CoPd2Ni (P2/m)

The starting structure is that of Ni (Fm-3m), with 1/2 of the Ni replaced by Pd and 1/4 of the Ni replaced by Co in one ordered arrangement.

How was it computed?
PBEsol: plane-wave DFT (VASP), gave the structure
PET-OMat-S: machine-learned potential, relaxed for itself

Computing times, on virtual CPUs of a shared server
Method | k-points | One run
PBEsol (VASP) | 9×15×9 | 4.9 min on 1 CPU
r2SCAN (VASP) | 9×15×9 | 15 min on 4 CPUs
PET-OMat-S | n/a | under 1 s on 1 CPU
One run is the wall time to compute the 4-atom cell from scratch, at fixed geometry with those k-points, plus any analysis of its bands, orbitals and charges, which differs between methods.

The plasma energy is the unscreened one, from the bands' slopes on the Fermi surface, which was sampled on a fine grid of its own, and not on the k-mesh. It is not the plasmon's energy, which is shifted by transitions between bands. Among metals that have been measured, Drude fits to optical data mostly come within 10% of such values for simple and noble metals. They are up to about 40% lower for transition metals and their compounds, and lower still for strongly correlated ones. The mean over directions is a root mean square. Bulk CoPd2Ni was computed with parallel spins. At its relaxed geometry under PBEsol, the lower of two antiparallel starts ends about 60 meV per magnetic atom higher, and no other order was tried.

What does the calculation predict?
Property | Method and value
Formation energy (eV/atom) | PBEsol gives 0.094, PET-OMat-S gives 0.080
Spin moment per atom (μB) | PBEsol gives 0.81
Volume per atom (Å³) | PBEsol gives 12.73, PET-OMat-S gives 13.31
Drude plasma energy (mean over directions), in eV | PBEsol gives 6.09

It has no band gap in PBEsol, and the states at the Fermi level are mainly Co d, Pd d and Ni d.

What is known of its stability?
At 0 K, PET-OMat-S finds it unstable, with imaginary vibration in a supercell of 64 atoms (down to 30i cm⁻¹). In PBEsol it is unstable against its elements.

Where are the atoms?
data_CoPd2Ni
_symmetry_space_group_name_H-M 'P2/m'
_symmetry_Int_Tables_number 10
_cell_length_a 4.47
_cell_length_b 2.641
_cell_length_c 4.597
_cell_angle_alpha 90
_cell_angle_beta 110.27
_cell_angle_gamma 90
loop_
_atom_site_label
_atom_site_fract_x
_atom_site_fract_y
_atom_site_fract_z
Co1 0.5 0.5 0
Ni1 0.5 0 0.5
Pd1 0 0 0
Pd2 0 0.5 0.5